Relaxed structures: Ag2CuAl4

Films of Ag2CuAl4 with (010) faces were cut to different thicknesses. Each has the bulk's composition, and bare surfaces. Indices refer to the conventional cell of the ordered crystal (Imm2). The in-plane lattice was held at the bulk's, and all atoms relaxed.

Ag2CuAl4 (Imm2), relaxed in r2SCAN+D3(BJ)-ATM:
{"group": "Imm2", "cell": {"a": 2.81, "b": 3.843, "c": 19.837}, "sites": [["Ag", "2a", 0, 0, 0.1418], ["Ag", "2a", 0, 0, 0.4315], ["Al", "2a", 0, 0, 0.0087], ["Al", "2a", 0, 0, 0.284], ["Al", "2a", 0, 0, 0.7097], ["Al", "2a", 0, 0, 0.8556], ["Cu", "2a", 0, 0, 0.5687]]}

The (010) surface of Ag2CuAl4 (Imm2), 5.8 Å film, relaxed in r2SCAN (doubtful: the cell's symmetry or starting geometry may have kept it from a lower structure):
21
Lattice="19.9584 0 0 0 2.8153 0 0 0 16.8549" pbc="T T F"
Al 4.16 1.408 6.3
Al 13.199 1.408 6.372
Al 15.938 1.408 6.363
Ag 6.882 1.408 6.529
Ag 1.406 1.408 6.595
Cu 18.644 1.408 6.759
Al 9.693 1.408 6.983
Al 2.86 0 8.427
Al 5.527 0 8.427
Cu 8.172 0 8.427
Ag 11.677 0 8.427
Al 14.468 0 8.427
Ag 17.106 0 8.427
Al 19.886 0 8.427
Al 9.693 1.408 9.872
Cu 18.644 1.408 10.096
Ag 1.406 1.408 10.26
Ag 6.882 1.408 10.326
Al 13.199 1.408 10.483
Al 15.938 1.408 10.492
Al 4.16 1.408 10.555

The (010) surface of Ag2CuAl4 (Imm2), 5.8 Å film, relaxed in PBEsol (doubtful: the cell's symmetry or starting geometry may have kept it from a lower structure):
21
Lattice="19.9841 0 0 0 2.7969 0 0 0 16.8549" pbc="T T F"
Al 4.167 1.398 6.22
Al 15.985 1.398 6.343
Al 13.178 1.398 6.387
Ag 6.879 1.398 6.543
Ag 1.421 1.398 6.622
Cu 18.677 1.398 6.752
Al 9.696 1.398 6.965
Al 2.889 0 8.427
Al 5.537 0 8.427
Cu 8.182 0 8.427
Ag 11.67 0 8.427
Al 14.496 0 8.427
Ag 17.136 0 8.427
Al 19.909 0 8.427
Al 9.696 1.398 9.89
Cu 18.677 1.398 10.103
Ag 1.421 1.398 10.233
Ag 6.879 1.398 10.312
Al 13.178 1.398 10.468
Al 15.985 1.398 10.512
Al 4.167 1.398 10.635

The (010) surface of Ag2CuAl4 (Imm2), 7.7 Å film, relaxed in r2SCAN (doubtful: the cells may differ in a second way, such as a distortion that only some of them made, so their differences needn't come from the stated change):
28
Lattice="19.9584 0 0 0 2.8153 0 0 0 18.7824" pbc="T T F"
Al 5.01 1.408 5.192
Ag 7.593 1.408 6.03
Al 10.246 1.408 6.726
Al 3.204 0 6.903
Ag 0.935 1.408 6.945
Al 12.929 1.408 7.073
Al 15.528 1.408 7.153
Cu 18.046 1.408 7.175
Al 5.813 0 7.532
Cu 8.65 0 8.11
Al 19.437 0 8.704
Ag 11.436 0 8.907
Ag 16.793 0 9.194
Al 14.068 0 9.371
Al 4.089 1.408 9.411
Ag 6.814 1.408 9.589
Ag 1.457 1.408 9.875
Al 9.458 1.408 10.079
Cu 18.629 1.408 10.672
Al 15.792 1.408 11.251
Al 5.549 0 11.629
Cu 8.066 0 11.607
Al 2.95 0 11.709
Ag 10.914 0 11.837
Al 13.183 1.408 11.879
Al 0.267 0 12.057
Ag 17.573 0 12.752
Al 14.989 0 13.59

The (010) surface of Ag2CuAl4 (Imm2), 7.7 Å film, relaxed in PBEsol (doubtful: the cells may differ in a second way, such as a distortion that only some of them made, so their differences needn't come from the stated change):
28
Lattice="19.9841 0 0 0 2.7969 0 0 0 18.7824" pbc="T T F"
Al 4.998 1.398 5.227
Ag 7.575 1.398 6.048
Al 10.23 1.398 6.7
Al 3.194 0 6.978
Ag 0.937 1.398 6.991
Al 12.946 1.398 7.01
Al 15.574 1.398 7.122
Cu 18.103 1.398 7.186
Al 5.835 0 7.57
Cu 8.64 0 8.106
Al 19.481 0 8.736
Ag 11.458 0 8.865
Ag 16.824 0 9.163
Al 14.085 0 9.322
Al 4.093 1.398 9.46
Ag 6.832 1.398 9.619
Ag 1.466 1.398 9.918
Al 9.489 1.398 10.047
Cu 18.632 1.398 10.677
Al 15.827 1.398 11.212
Cu 8.111 0 11.596
Al 5.582 0 11.661
Al 2.954 0 11.772
Ag 10.929 0 11.792
Al 13.186 1.398 11.805
Al 0.238 0 12.082
Ag 17.567 0 12.734
Al 14.99 0 13.555

The (010) surface of Ag2CuAl4 (Imm2), 9.6 Å film, relaxed in r2SCAN+D3(BJ)-ATM (doubtful: the cell's symmetry or starting geometry may have kept it from a lower structure):
35
Lattice="19.8367 0 0 0 2.8105 0 0 0 20.7099" pbc="T T F"
Al 4.266 1.405 6.22
Al 15.98 1.405 6.388
Al 12.435 1.405 6.519
Ag 1.376 1.405 6.643
Ag 7.095 1.405 6.586
Cu 18.525 1.405 6.848
Al 9.793 1.405 6.924
Al 14.238 0 8.125
Al 2.932 0 8.333
Al 5.624 0 8.329
Cu 8.387 0 8.528
Al 19.779 0 8.534
Ag 17.034 0 8.6
Ag 11.307 0 8.859
Ag 1.534 1.405 10.355
Al 4.231 1.405 10.355
Ag 6.865 1.405 10.355
Al 9.491 1.405 10.355
Al 13.065 1.405 10.355
Al 15.62 1.405 10.355
Cu 18.633 1.405 10.355
Ag 11.307 0 11.851
Ag 17.034 0 12.11
Cu 8.387 0 12.182
Al 19.779 0 12.176
Al 2.932 0 12.377
Al 5.624 0 12.381
Al 14.238 0 12.585
Al 9.793 1.405 13.786
Cu 18.525 1.405 13.862
Ag 1.376 1.405 14.066
Ag 7.095 1.405 14.124
Al 12.435 1.405 14.191
Al 15.98 1.405 14.322
Al 4.266 1.405 14.49
